Crystal record: Ru4Cu3Ag (R-3m)

This crystal was derived from CoCu (Cmmm; itself made from Pd by substitution) by replacing Co by Ru, then relaxing it anew from the CuPt type structure, then replacing 25% of the Cu by Ag in an ordered pattern.

We optimised the atoms and lattice with plane-wave PBEsol in GPAW, keeping the symmetry. For comparison we relaxed it with the machine-learned potential PET-OMAD-S.

Computing times, on virtual CPUs of a shared server
Method | k-points | One run
PBEsol (GPAW) | 8×8×8 | 3 min on 4 CPUs
PET-OMAD-S | n/a | under 1 s on 1 CPU
One run is the wall time to compute the 8-atom cell from scratch, at fixed geometry with those k-points, plus any analysis of its bands, orbitals and charges, which differs between methods.

The density of states is a broadened average over interpolated bands, and can be 20% or more from the value at the Fermi level itself.

The crystal is trigonal (R-3m). Its primitive cell in extended XYZ format, in Å:
8
Lattice="5.2621 0 0 -2.6311 -4.5572 0 2.6311 1.5191 -4.395" pbc="T T T"
Ag 0 0 0
Cu -1.316 -2.279 0
Cu 2.631 0 0
Cu 1.316 -2.279 0
Ru 1.316 0.76 -2.198
Ru 0 -1.519 -2.198
Ru 3.947 0.76 -2.198
Ru 2.631 -1.519 -2.198

Property | PBEsol | PET-OMAD-S
Formation energy (eV/atom) | 0.390 | 0.393
Volume per atom (Å³) | 13.17 | 13.17
Bulk modulus (GPa) | n/a | 228
Density of states within 0.4 eV of E_F (states/eV per atom) | 1.12 | n/a

It has no band gap in PBEsol, and the states at the Fermi level are mainly Ru d.

At 0 K, PET-OMAD-S finds no imaginary vibration in a supercell of 64 atoms. In PBEsol it is unstable against its elements.